PbNbO3 (Pm-3m)

PbNbO3 was modelled from PbTiO3 (Pmmm) by replacing Ti by Nb.

Method
PBEsol: plane-wave DFT (VASP), gave the structure
MACE-MPA-0: machine-learned potential, relaxed for itself

Computing times, on virtual CPUs of a shared server
Method | k-points | One run
PBEsol (VASP) | 10×10×10 | 41 s on 1 CPU
r2SCAN (VASP) | 10×10×10 | 2.1 min on 1 CPU
MACE-MPA-0 | n/a | under 1 s on 1 CPU
One run is the wall time to compute the 5-atom cell from scratch, at fixed geometry with those k-points, plus any analysis of its bands, orbitals and charges, which differs between methods.

The density of states is a broadened average over interpolated bands, and can be 20% or more from the value at the Fermi level itself.

Structure
Cubic, Pm-3m (No. 221), with a = 4.037 Å
O 3c (0, 1/2, 1/2)
Nb 1b (1/2, 1/2, 1/2)
Pb 1a (0, 0, 0)

Stability
At 0 K, PBEsol finds no imaginary vibration at the zone centre, though MACE-MPA-0 finds a vibration that is very soft or unstable.

Properties
Property | Method and value
Formation energy (eV/atom) | PBEsol gives −2.105, MACE-MPA-0 gives −2.069
Volume per atom (Å³) | PBEsol gives 13.16, MACE-MPA-0 gives 13.95
Bulk modulus (GPa) | PBEsol gives 196, MACE-MPA-0 gives 176
Density of states at E_F (states/eV per atom) | PBEsol gives 0.39
Shear modulus (GPa) | PBEsol gives 34, MACE-MPA-0 gives 47
Highest phonon at Γ (cm⁻¹) | PBEsol gives 552, MACE-MPA-0 gives 409

It has no band gap in PBEsol, and the states at the Fermi level are mainly Nb d.